Relaxed structures: TeO2

Films of TeO2 with (001) faces were cut to different thicknesses. Each has the bulk's composition, and bare surfaces. The in-plane lattice was held at the bulk's, and all atoms relaxed.

The (001) surface of TeO2 (P43212), 5.6 Å film, relaxed in PBEsol (VASP):
9
Lattice="4.8206 0 0 0 4.8206 0 0 0 17.5637" pbc="T T F"
O 1.196 0.935 6.761
Te 2.084 2.511 7.14
O 4.024 3.619 7.368
O 3.065 1.363 8.61
Te 4.7 4.7 8.782
O 1.363 3.065 8.953
O 3.619 4.024 10.196
Te 2.511 2.084 10.423
O 0.935 1.196 10.803

The (001) surface of TeO2 (P43212), 7.4 Å film, relaxed in PBEsol (VASP):
12
Lattice="4.8206 0 0 0 4.8206 0 0 0 19.4253" pbc="T T F"
O 0.951 0.951 6.834
O 3.87 3.87 6.834
Te 2.41 2.41 6.881
Te 0 0 8.179
O 3.354 1.467 8.229
O 1.467 3.354 8.229
O 0.944 0.943 11.196
Te 2.41 2.41 11.246
O 3.877 3.877 11.196
Te 0 0 12.544
O 3.361 1.46 12.592
O 1.46 3.361 12.592

The (001) surface of TeO2 (P43212), 9.3 Å film, relaxed in PBEsol (VASP):
15
Lattice="4.8206 0 0 0 4.8206 0 0 0 21.287" pbc="T T F"
Te 2.589 2.053 6.948
O 1.232 0.487 6.983
O 3.988 3.58 6.958
O 3.65 1.217 8.257
O 1.59 2.858 8.349
Te 0.133 4.508 8.338
O 2.219 4.582 10.452
Te 2.079 2.741 10.643
O 0.239 2.602 10.835
O 1.962 3.23 12.938
Te 0.312 4.688 12.949
O 3.604 1.17 13.03
O 1.241 0.833 14.329
Te 2.767 2.231 14.339
O 4.334 3.588 14.304
